Relaxed structures: TiSi3C4

In TiSi3C4, one Ti atom in 4 was replaced by Sc or Hf. All runs used one cell of 32 atoms, in which the atoms and the lattice relaxed.

Sc substituting for Ti in TiSi3C4 (P-4m2), 1 in 4, spin-polarized, relaxed in PBEsol (GPAW):
{"group": "I-4m2", "cell": {"a": 6.268, "c": 18.19}, "sites": [["C", "8i", 0, 0.2471, 0.308], ["C", "8i", 0, 0.2489, 0.5705], ["C", "8i", 0, 0.2517, 0.8101], ["C", "8i", 0, 0.2651, 0.0748], ["Sc", "2a", 0, 0, 0], ["Si", "2c", 0, 0.5, 0.25], ["Si", "2d", 0, 0.5, 0.75], ["Si", "4e", 0, 0, 0.2483], ["Si", "16j", 0.2476, 0.2486, 0.3698], ["Ti", "2b", 0, 0, 0.5], ["Ti", "4f", 0, 0.5, 0.0005]]}

Hf substituting for Ti in TiSi3C4 (P-4m2), 1 in 4, relaxed in PBEsol (GPAW):
{"group": "I-4m2", "cell": {"a": 6.293, "c": 18.078}, "sites": [["C", "8i", 0, 0.2477, 0.3085], ["C", "8i", 0, 0.2498, 0.5701], ["C", "8i", 0, 0.2511, 0.8102], ["C", "8i", 0, 0.261, 0.0737], ["Hf", "2a", 0, 0, 0], ["Si", "2c", 0, 0.5, 0.25], ["Si", "2d", 0, 0.5, 0.75], ["Si", "4e", 0, 0, 0.2487], ["Si", "16j", 0.2479, 0.2479, 0.3697], ["Ti", "2b", 0, 0, 0.5], ["Ti", "4f", 0, 0.5, 0.0011]]}
